Relaxed structures: SiSn

In SiSn, one Sn atom in 12 (site 1 of 3) was replaced by Sb, Er or Bi. All runs used one cell of 24 atoms, in which the atoms and the lattice relaxed.

Sb substituting for Sn (site 1 of 3) in SiSn (P3m1), 1 in 12, relaxed in PBE (VASP):
{"group": "P3m1", "cell": {"a": 8.551, "c": 10.609}, "sites": [["Sb", "1a", 0, 0, 0.4909], ["Si", "1a", 0, 0, 0.2387], ["Si", "1b", "1/3", "2/3", 0.5778], ["Si", "1c", "2/3", "1/3", 0.1824], ["Si", "3d", 0.1672, 0.3344, 0.1857], ["Si", "3d", 0.3388, 0.1694, 0.5758], ["Si", "3d", 0.5001, 0.0002, 0.2403], ["Sn", "1b", "1/3", "2/3", 0.8239], ["Sn", "1c", "2/3", "1/3", 0.9345], ["Sn", "3d", 0.0035, 0.5018, 0.4883], ["Sn", "3d", 0.1664, 0.3328, 0.9387], ["Sn", "3d", 0.3313, 0.1657, 0.8218]]}

Bi substituting for Sn (site 1 of 3) in SiSn (P3m1), 1 in 12, relaxed in PBE (VASP):
{"group": "P3m1", "cell": {"a": 8.57, "c": 10.661}, "sites": [["Bi", "1a", 0, 0, 0.49], ["Si", "1a", 0, 0, 0.2297], ["Si", "1b", "1/3", "2/3", 0.5765], ["Si", "1c", "2/3", "1/3", 0.1849], ["Si", "3d", 0.1674, 0.3348, 0.1831], ["Si", "3d", 0.3464, 0.1732, 0.579], ["Si", "3d", 0.5001, 0.0002, 0.2415], ["Sn", "1b", "1/3", "2/3", 0.8209], ["Sn", "1c", "2/3", "1/3", 0.9393], ["Sn", "3d", 0.0026, 0.5013, 0.4891], ["Sn", "3d", 0.1671, 0.3341, 0.9369], ["Sn", "3d", 0.3342, 0.1671, 0.8233]]}
